Relaxed structures: Hf3Si3N8

In Hf3Si3N8, one N atom in 16 (next to 1 Hf and 3 Si) was replaced by C or O. All runs used one cell of 28 atoms, in which the atoms and the lattice relaxed.

C substituting for N (next to 1 Hf and 3 Si) in Hf3Si3N8 (R-3m), 1 in 16, spin-polarized, relaxed in PBE (Quantum ESPRESSO):
28
Lattice="-5.9356 0 0 -2.9678 -5.1403 0 2.9678 -1.7134 10.1762" pbc="T T T"
N -2.968 -3.29 1.045
N -4.333 -0.925 1.045
N -1.603 -0.925 1.045
C -5.936 -3.427 1.097
Hf -2.968 -5.14 1.878
Hf -2.968 -1.713 2.524
Hf -5.936 -3.427 3.326
N -5.936 -5.311 4.048
N -4.303 -2.485 4.048
N -1.632 -2.485 4.048
N -2.968 -5.14 4.066
Si -2.968 -3.415 5.087
Si -4.442 -0.863 5.087
Si -1.494 -0.863 5.087
N -4.335 -4.351 6.14
N -1.6 -4.351 6.14
N -2.968 -1.713 6.123
N 0 -1.579 6.14
Hf 0 -3.427 6.97
Hf -2.968 -5.14 7.616
Hf -2.968 -1.713 8.283
N -4.328 -5.926 9.088
N -1.608 -5.926 9.088
N -2.968 -3.57 9.088
N 0 -3.427 9.155
Si -1.474 -4.278 10.155
Si 1.474 -4.278 10.155
Si 0 -1.725 10.155

O substituting for N (next to 1 Hf and 3 Si) in Hf3Si3N8 (R-3m), 1 in 16, relaxed in PBE (Quantum ESPRESSO):
28
Lattice="-5.9091 0 0 -2.9545 -5.1174 0 2.9545 -1.7058 10.1899" pbc="T T T"
N -2.955 -3.262 1.047
N -4.302 -0.928 1.047
N -1.607 -0.928 1.047
O -5.909 -3.412 1.08
Hf -2.955 -5.117 1.884
Hf -2.955 -1.706 2.568
Hf -5.909 -3.412 3.227
N -5.909 -5.255 4.045
N -4.313 -2.49 4.045
N -1.596 -2.49 4.045
N -2.955 -5.117 4.068
Si -4.429 -5.969 5.099
Si -1.48 -5.969 5.099
Si -2.955 -3.415 5.099
N -2.955 -1.706 6.135
N -4.303 -4.339 6.15
N -1.606 -4.339 6.15
N 0 -1.557 6.15
Hf 0 -3.412 6.941
Hf -2.955 -5.117 7.618
Hf -2.955 -1.706 8.326
N 0 -3.412 9.138
N -4.296 -5.892 9.178
N -1.613 -5.892 9.178
N -2.955 -3.568 9.178
Si -1.425 -4.235 10.134
Si 1.425 -4.235 10.134
Si 0 -1.766 10.134
